Computed properties of Sc4Cu4Al4InSn3 (Immm)

This crystal was built from ScAgAlSn (Pmmm) by replacing Ag by Cu, then replacing 25% of the Sn by In in an ordered pattern.

Our DFT code relaxed the cell in r2SCAN, with our DFT code's soft PAW datasets, plane waves to 500 eV, Gaussian smearing of 0.1 eV. A copy was also relaxed with the hybrid HSE06 (our DFT code) and PBEsol (our DFT code).

Computing times, on virtual CPUs of a shared AMD EPYC server
Method | k-points | One run
r2SCAN (our DFT code) | 5×5×5 | 1.8 min on 1 CPU
r2SCAN (GPAW) | 5×5×5 | not given
PBEsol (our DFT code) | 5×5×5 | 60 s on 1 CPU
r2SCAN (our DFT code, second run) | 5×5×5 | 63 s on 1 CPU
HSE06 (our DFT code) | 5×5×5 | 68 s on 8 CPUs
One run is the wall time to compute the 16-atom cell from scratch, at fixed geometry with those k-points, plus any analysis of its bands, orbitals and charges, which differs between methods.

HSE06 tends to make a metal's bands too wide and its moments too large, so a GGA is often nearer to measurement. The density of states is a broadened average over interpolated bands, and can be 20% or more from the value at the Fermi level itself.

The crystal is orthorhombic (Immm). Its primitive cell in POSCAR format:
Sc4Cu4Al4InSn3
1.0
4.11 4.1488 4.1694
-4.11 4.1488 -4.1694
-4.11 4.1488 4.1694
Al Sc Cu In Sn
4 4 4 1 3
Direct
0.2534 0.7562 0.9972
0.2534 0.2506 0.5028
0.7466 0.7438 0.5028
0.7466 0.2494 0.9972
0.9954 0.9978 0.0023
0.0046 0.5022 0.4977
0.5001 0.9978 0.4977
0.4999 0.5022 0.0023
0.2511 0.0026 0.2463
0.2511 0.4974 0.7515
0.7489 0.0026 0.7485
0.7489 0.4974 0.2537
0.5 0.25 0.75
0.5 0.75 0.25
0 0.25 0.25
0 0.75 0.75

Property | r2SCAN | HSE06 | PBEsol
Formation energy (eV/atom) | −0.353 | −0.384 | −0.377
Volume per atom (Å³) | 17.77 | 18.05 | 17.40
Bulk modulus (GPa) | n/a | n/a | 93
Density of states within 0.4 eV of E_F (states/eV per atom) | 0.37 | 0.29 | 0.40
Shear modulus (GPa) | n/a | n/a | 59

It has no band gap in r2SCAN. It has none in HSE06 either.

At 0 K, PBEsol finds no imaginary vibration at the zone centre, though the machine-learned potential MACE-MPA-0 finds a vibration that is very soft or unstable. Its r2SCAN energy of mixing from ScCuAlSn and ScCuAlIn in the Pmmm structure is −5 meV/atom.